Relaxed structures: Ba2S3

In Ba2S3, every S atom was replaced by O or Te. Each began in the structure of Ba2S3, and the atoms and the lattice relaxed within its symmetry.

Ba2Te3 (I41md), relaxed in PBE (VASP):
{"group": "I4_1md", "cell": {"a": 6.613, "c": 18.214}, "sites": [["Ba", "4a", 0, 0, 0.297], ["Ba", "4a", 0, 0, 0.6918], ["Te", "4a", 0, 0, 0.4963], ["Te", "8b", 0, 0.2141, 0.1139]]}
